Relaxed structures: Ta3Nb2C5

Biaxial strain was applied to Ta3Nb2C5 in the (010) plane. Positive strain is tensile. Indices refer to the conventional cell of the ordered crystal (C2/m). On the cubic axes of the simpler crystal in which Nb and Ta aren't told apart, (010) is of the type {110}. The atoms and the rest of the lattice relaxed, so that the only stress is the imposed one.

Ta3Nb2C5 (C2/m), -2.4% biaxial strain in the (010) plane, relaxed in PBEsol (GPAW):
{"group": "C2/m", "cell": {"a": 10.173, "b": 3.192, "c": 7.512, "beta": 119.5}, "sites": [["C", "2d", 0, 0.5, 0.5], ["C", "4i", 0.0985, 0, 0.8999], ["C", "4i", 0.1995, 0.5, 0.3012], ["Nb", "4i", 0.2006, 0.5, 0.8021], ["Ta", "2b", 0, 0.5, 0], ["Ta", "4i", 0.0991, 0, 0.4004]]}

Ta3Nb2C5 (C2/m), -1.2% biaxial strain in the (010) plane, relaxed in PBEsol (GPAW):
{"group": "C2/m", "cell": {"a": 10.298, "b": 3.167, "c": 7.604, "beta": 119.5}, "sites": [["C", "2d", 0, 0.5, 0.5], ["C", "4i", 0.0983, 0, 0.8997], ["C", "4i", 0.1995, 0.5, 0.3012], ["Nb", "4i", 0.2008, 0.5, 0.8025], ["Ta", "2b", 0, 0.5, 0], ["Ta", "4i", 0.099, 0, 0.4004]]}

Ta3Nb2C5 (C2/m), +1.2% biaxial strain in the (010) plane, relaxed in PBEsol (GPAW):
{"group": "C2/m", "cell": {"a": 10.548, "b": 3.118, "c": 7.789, "beta": 119.5}, "sites": [["C", "2d", 0, 0.5, 0.5], ["C", "4i", 0.0979, 0, 0.8992], ["C", "4i", 0.1994, 0.5, 0.3013], ["Nb", "4i", 0.2013, 0.5, 0.8032], ["Ta", "2b", 0, 0.5, 0], ["Ta", "4i", 0.0989, 0, 0.4006]]}

Ta3Nb2C5 (C2/m), +2.4% biaxial strain in the (010) plane, relaxed in PBEsol (GPAW):
{"group": "C2/m", "cell": {"a": 10.674, "b": 3.097, "c": 7.881, "beta": 119.5}, "sites": [["C", "2d", 0, 0.5, 0.5], ["C", "4i", 0.0977, 0, 0.899], ["C", "4i", 0.1993, 0.5, 0.3013], ["Nb", "4i", 0.2017, 0.5, 0.8038], ["Ta", "2b", 0, 0.5, 0], ["Ta", "4i", 0.0988, 0, 0.4006]]}

Ta3Nb2C5 (C2/m), +2.4% biaxial strain in the (010) plane, other dimensions held, relaxed in PBEsol (GPAW):
{"group": "C2/m", "cell": {"a": 10.674, "b": 3.142, "c": 7.881, "beta": 119.5}, "sites": [["C", "2d", 0, 0.5, 0.5], ["C", "4i", 0.0976, 0, 0.8991], ["C", "4i", 0.1993, 0.5, 0.3015], ["Nb", "4i", 0.2016, 0.5, 0.8039], ["Ta", "2b", 0, 0.5, 0], ["Ta", "4i", 0.0986, 0, 0.4005]]}
